Relaxed structures: GeSi5C2

One point defect at a time was put into GeSi5C2: C vacancy (site 2 of 2); Si vacancy (site 5 of 5). The perfect cell has 32 atoms. Its lattice was held, and the atoms relaxed.

GeSi5C2 (Pmm2), relaxed in PBE (VASP):
{"group": "Pmm2", "cell": {"a": 3.482, "b": 3.483, "c": 9.962}, "sites": [["C", "1b", 0, 0.5, 0.029], ["C", "1c", 0.5, 0, 0.2232], ["Ge", "1c", 0.5, 0, 0.7728], ["Si", "1a", 0, 0, 0.1264], ["Si", "1a", 0, 0, 0.6207], ["Si", "1b", 0, 0.5, 0.4748], ["Si", "1d", 0.5, 0.5, 0.326], ["Si", "1d", 0.5, 0.5, 0.927]]}

A neutral C vacancy (site 2 of 2) in GeSi5C2 (Pmm2), 32-atom cell, relaxed in PBE (VASP):
31
Lattice="0 -6.9646 0 6.9659 -3.4823 0 0 3.4823 9.9619" pbc="T T T"
Si 1.742 -6.453 0.106
Si 1.742 -3.27 0.605
Si 5.174 -7.024 0.79
Si 5.275 -3.542 0.79
Ge 3.222 -6.902 2.2
Ge 0.261 0.063 2.2
Ge 0.038 -3.432 2.282
Ge 3.445 -3.432 2.282
Si 0.052 -5.201 3.805
Si 3.431 -5.201 3.805
Si 0.017 -1.678 3.793
Si 3.467 -1.678 3.793
Si 5.217 -5.278 5.203
Si 5.233 -1.796 5.203
Si 1.742 -5.274 5.332
Si 1.742 -1.785 5.257
Si 5.188 -7.035 6.71
Si 5.261 -3.552 6.71
Si 1.742 -3.508 6.769
Si 1.742 -0.09 6.798
C 6.89 -7.031 7.705
C 3.56 -3.549 7.705
C 0.012 -0.096 7.786
C 3.472 -0.096 7.786
Si 3.469 -5.263 8.701
Si 0.014 1.702 8.701
Si 6.849 -5.346 8.792
Si 3.601 -1.864 8.792
C 1.742 1.929 9.607
C 5.146 -5.289 9.743
C 5.303 -1.806 9.743

A neutral Si vacancy (site 5 of 5) in GeSi5C2 (Pmm2), 32-atom cell, relaxed in PBE (VASP):
{"group": "Fmm2", "cell": {"a": 6.965, "b": 13.932, "c": 19.924}, "sites": [["C", "8b", 0.25, 0.25, 0.3617], ["C", "8c", 0, 0.122, 0.2644], ["C", "8c", 0, 0.1478, 0.7577], ["C", "8d", 0.2128, 0, 0.3701], ["Ge", "8b", 0.25, 0.25, 0.1353], ["Ge", "8d", 0.2436, 0, 0.6375], ["Si", "4a", 0, 0, 0.063], ["Si", "4a", 0, 0, 0.3142], ["Si", "4a", 0, 0, 0.5577], ["Si", "8c", 0, 0.1224, 0.9871], ["Si", "8c", 0, 0.1267, 0.486], ["Si", "8c", 0, 0.2459, 0.3125], ["Si", "8c", 0, 0.2494, 0.0585], ["Si", "16e", 0.242, 0.126, 0.7183], ["Si", "16e", 0.2478, 0.1223, 0.9093]]}
